Relaxed structures: Sn

In pure Sn, every Sn atom was replaced by Si, Ge or In. Each began in the structure of Sn, and the atoms and the lattice relaxed within its symmetry.

In (I41/amd), unstable to distortion according to a learned potential, relaxed in PBE (VASP) (doubtful):
{"group": "I4_1/amd", "origin": 2, "cell": {"a": 6.027, "c": 3.162}, "sites": [["In", "4a", 0, 0.25, 0.875]]}
